Relaxed structures: Sn3Si5

The amount of Al in Sn3Si5 was varied, by putting it in place of one Sn atom (next to 3 Si and 1 Sn) in cells of 32 and 16 atoms. In each cell the atoms and the lattice relaxed.

Al substituting for Sn (next to 3 Si and 1 Sn) in Sn3Si5 (P3m1), 8.33% Al, relaxed in r2SCAN (VASP):
{"group": "P3m1", "cell": {"a": 8.13, "c": 13.831}, "sites": [["Al", "1c", "2/3", "1/3", 0.7455], ["Si", "1a", 0, 0, 0.2547], ["Si", "1a", 0, 0, 0.8068], ["Si", "1a", 0, 0, 0.9784], ["Si", "1c", "2/3", "1/3", 0.0306], ["Si", "1c", "2/3", "1/3", 0.2022], ["Si", "3d", 0.1666, 0.3332, 0.2032], ["Si", "3d", 0.1669, 0.3338, 0.0308], ["Si", "3d", 0.5, 0, 0.9776], ["Si", "3d", 0.5004, 0.0007, 0.2541], ["Si", "3d", 0.5069, 0.0138, 0.8065], ["Sn", "1a", 0, 0, 0.4423], ["Sn", "1c", "2/3", "1/3", 0.5514], ["Sn", "3d", 0.1686, 0.3372, 0.5397], ["Sn", "3d", 0.169, 0.338, 0.743], ["Sn", "3d", 0.5048, 0.0095, 0.4412]]}

Al substituting for Sn (next to 3 Si and 1 Sn) in Sn3Si5 (P3m1), 8.33% Al, relaxed in PBEsol (VASP):
{"group": "P3m1", "cell": {"a": 8.091, "c": 13.795}, "sites": [["Al", "1c", "2/3", "1/3", 0.7468], ["Si", "1a", 0, 0, 0.2529], ["Si", "1a", 0, 0, 0.8078], ["Si", "1a", 0, 0, 0.9798], ["Si", "1c", "2/3", "1/3", 0.03], ["Si", "1c", "2/3", "1/3", 0.2015], ["Si", "3d", 0.0002, 0.5001, 0.9796], ["Si", "3d", 0.1664, 0.3327, 0.203], ["Si", "3d", 0.1668, 0.3335, 0.0307], ["Si", "3d", 0.5004, 0.0008, 0.2511], ["Si", "3d", 0.5069, 0.0139, 0.8082], ["Sn", "1a", 0, 0, 0.441], ["Sn", "1c", "2/3", "1/3", 0.5531], ["Sn", "3d", 0.1692, 0.3385, 0.7439], ["Sn", "3d", 0.1697, 0.3393, 0.5408], ["Sn", "3d", 0.5059, 0.0118, 0.4384]]}

Al substituting for Sn (next to 3 Si and 1 Sn) in Sn3Si5 (P3m1), 16.7% Al, relaxed in r2SCAN (VASP):
16
Lattice="2.0171 -3.4937 0 -4.0341 0 0 0 0 -27.7127" pbc="T T T"
Si 0 -2.329 -27.445
Si 0 -2.329 -25.081
Sn 0 0 -24.103
Sn 0 0 -21.306
Sn 0 -2.329 -19.921
Si 0 -2.329 -17.33
Si 0 0 -16.609
Si 0 0 -14.226
Si 0 -2.329 -13.467
Si 0 -2.329 -11.107
Al 0 0 -10.405
Sn 0 0 -7.686
Sn 0 -2.329 -6.152
Si 0 -2.329 -3.559
Si 0 0 -2.842
Si 0 0 -0.461

Al substituting for Sn (next to 3 Si and 1 Sn) in Sn3Si5 (P3m1), 16.7% Al, relaxed in PBEsol (VASP):
16
Lattice="2.0094 -3.4803 0 -4.0188 0 0 0 0 -27.6425" pbc="T T T"
Si 0 -2.32 -27.403
Si 0 -2.32 -25.041
Sn 0 0 -24.061
Sn 0 0 -21.273
Sn 0 -2.32 -19.856
Si 0 -2.32 -17.271
Si 0 0 -16.562
Si 0 0 -14.182
Si 0 -2.32 -13.435
Si 0 -2.32 -11.076
Al 0 0 -10.382
Sn 0 0 -7.676
Sn 0 -2.32 -6.111
Si 0 -2.32 -3.522
Si 0 0 -2.832
Si 0 0 -0.457
